Relaxed structures: Fe2O3

Biaxial strain was applied to Fe2O3 in the (001) plane. Positive strain is tensile. The atoms and the rest of the lattice relaxed, so that the only stress is the imposed one.

Fe2O3 (Cmcm), spin-polarized, unstable to distortion according to a learned potential, relaxed in r2SCAN (VASP):
{"group": "Cmcm", "cell": {"a": 2.836, "b": 9.402, "c": 7.198}, "sites": [["Fe", "4a", 0, 0, 0], ["Fe", "4c", 0, 0.2486, 0.75], ["O", "4c", 0, 0.101, 0.25], ["O", "8f", 0, 0.3599, 0.0756]]}

Fe2O3 (Cmcm), spin-polarized, unstable to distortion according to a learned potential, relaxed in PBEsol (VASP) (doubtful):
{"group": "Cmcm", "cell": {"a": 2.749, "b": 9.157, "c": 6.818}, "sites": [["Fe", "4a", 0, 0, 0], ["Fe", "4c", 0, 0.246, 0.25], ["O", "4c", 0, 0.0888, 0.75], ["O", "8f", 0, 0.3627, 0.5584]]}

Fe2O3 (Cmcm), -0.8% biaxial strain in the (001) plane, spin-polarized, relaxed in r2SCAN (VASP):
{"group": "Cmcm", "cell": {"a": 2.811, "b": 9.328, "c": 7.283}, "sites": [["Fe", "4a", 0, 0, 0], ["Fe", "4c", 0, 0.2469, 0.75], ["O", "4c", 0, 0.1012, 0.25], ["O", "8f", 0, 0.3603, 0.0773]]}

Fe2O3 (Cmcm), -0.8% biaxial strain in the (001) plane, spin-polarized, relaxed in PBEsol (VASP) (doubtful):
{"group": "Cmcm", "cell": {"a": 2.728, "b": 9.084, "c": 6.865}, "sites": [["Fe", "4a", 0, 0, 0], ["Fe", "4c", 0, 0.2451, 0.25], ["O", "4c", 0, 0.0882, 0.75], ["O", "8f", 0, 0.362, 0.5592]]}

Fe2O3 (Cmcm), -1.6% biaxial strain in the (001) plane, spin-polarized, relaxed in r2SCAN (VASP):
{"group": "Cmcm", "cell": {"a": 2.788, "b": 9.253, "c": 7.366}, "sites": [["Fe", "4a", 0, 0, 0], ["Fe", "4c", 0, 0.2454, 0.25], ["O", "4c", 0, 0.1012, 0.75], ["O", "8f", 0, 0.3605, 0.5786]]}

Fe2O3 (Cmcm), -1.6% biaxial strain in the (001) plane, spin-polarized, relaxed in PBEsol (VASP) (doubtful):
{"group": "Cmcm", "cell": {"a": 2.706, "b": 9.01, "c": 6.913}, "sites": [["Fe", "4a", 0, 0, 0], ["Fe", "4c", 0, 0.2444, 0.25], ["O", "4c", 0, 0.0875, 0.75], ["O", "8f", 0, 0.3614, 0.5599]]}

Fe2O3 (Cmcm), -2.4% biaxial strain in the (001) plane, spin-polarized, relaxed in r2SCAN (VASP):
{"group": "Cmcm", "cell": {"a": 2.765, "b": 9.177, "c": 7.444}, "sites": [["Fe", "4a", 0, 0, 0], ["Fe", "4c", 0, 0.2441, 0.25], ["O", "4c", 0, 0.101, 0.75], ["O", "8f", 0, 0.3605, 0.5798]]}

Fe2O3 (Cmcm), -2.4% biaxial strain in the (001) plane, spin-polarized, relaxed in PBEsol (VASP) (doubtful):
{"group": "Cmcm", "cell": {"a": 2.684, "b": 8.937, "c": 6.965}, "sites": [["Fe", "4a", 0, 0, 0], ["Fe", "4c", 0, 0.2438, 0.75], ["O", "4c", 0, 0.0868, 0.25], ["O", "8f", 0, 0.3607, 0.0605]]}

Fe2O3 (Cmcm), -2.4% biaxial strain in the (001) plane, other dimensions held, spin-polarized, relaxed in r2SCAN (VASP):
{"group": "Cmcm", "cell": {"a": 2.765, "b": 9.177, "c": 7.204}, "sites": [["Fe", "4a", 0, 0, 0], ["Fe", "4c", 0, 0.2471, 0.25], ["O", "4c", 0, 0.0965, 0.75], ["O", "8f", 0, 0.3579, 0.5765]]}

Fe2O3 (Cmcm), -2.4% biaxial strain in the (001) plane, other dimensions held, spin-polarized, relaxed in PBEsol (VASP) (doubtful):
{"group": "Cmcm", "cell": {"a": 2.684, "b": 8.937, "c": 6.818}, "sites": [["Fe", "4a", 0, 0, 0], ["Fe", "4c", 0, 0.2444, 0.75], ["O", "4c", 0, 0.0869, 0.25], ["O", "8f", 0, 0.3601, 0.0592]]}
